Computed properties of CsYTe2 (P63/mmc)

CsYTe2 was modelled from CsLaTe2 (P63/mmc) by replacing La by Y.

r2SCAN: meta-GGA DFT (VASP), gave the structure
HSE06: hybrid DFT (VASP), at the r2SCAN geometry
PBEsol: plane-wave DFT (VASP), relaxed for itself

Computing times, on virtual CPUs of a shared Intel Xeon server
Method | k-points | One run
r2SCAN (VASP) | 7×7×2 | 4.3 min on 1 CPU
PBEsol (VASP) | 7×7×2 | 1.7 min on 1 CPU
HSE06 (VASP) | 4×4×1 | 11 min on 1 CPU
DD-r2SCANH (VASP) | 4×4×1 | 11 min on 1 CPU
One run is the wall time to compute the 8-atom cell from scratch, at fixed geometry with those k-points, plus any analysis of its bands, orbitals and charges, which differs between methods. One run of DD-r2SCANH (VASP) leaves out the run for its permittivity.

Spin-orbit coupling is left out of the properties listed below, though the crystal holds Te. For the thermal conductivity, force constants were fitted to randomly displaced supercells, with k-meshes of their own, for the phonons' Boltzmann equation with three-phonon, four-phonon and isotope scattering. The crystal is perfect, ordered and at its 0 K volume, and conduction and scattering by electrons are left out. With r2SCAN or PBEsol, half of about 90 measured crystals came within a fifth and nine in ten within a factor of 2, not counting the softest and most anharmonic, for which no value is given. Heat that tunnels between modes is added, by Wigner's formula. Where no program gave Born charges under r2SCAN, PBEsol's were used, which in eleven tests changed a value by up to 4%. A learned potential lacks long-range dipole forces, and is typically 10 to 25% from DFT.

{"space_group": "P63/mmc (No. 194)", "abc_angstrom": [4.54, 4.54, 17.822], "angles": [90, 90, 120], "sites": [["Te", "4f", 0.6667, 0.3333, 0.095], ["Cs", "2c", 0.3333, 0.6667, 0.25], ["Y", "2a", 0, 0, 0]]}

Band gap (eV): r2SCAN gives 1.72, HSE06 gives 2.07, PBEsol gives 1.17
Formation energy (eV/atom): r2SCAN gives −1.679, PBEsol gives −1.402
Volume per atom (Å³): r2SCAN gives 39.76, PBEsol gives 37.77
Mean lattice thermal conductivity at 300 K (W/(m K)): r2SCAN gives 1.85, PBEsol gives 1.79

In r2SCAN the gap is indirect; the valence edge is mainly Te p; the conduction edge is mainly Y d.

At 0 K, r2SCAN finds no imaginary vibration at the zone centre.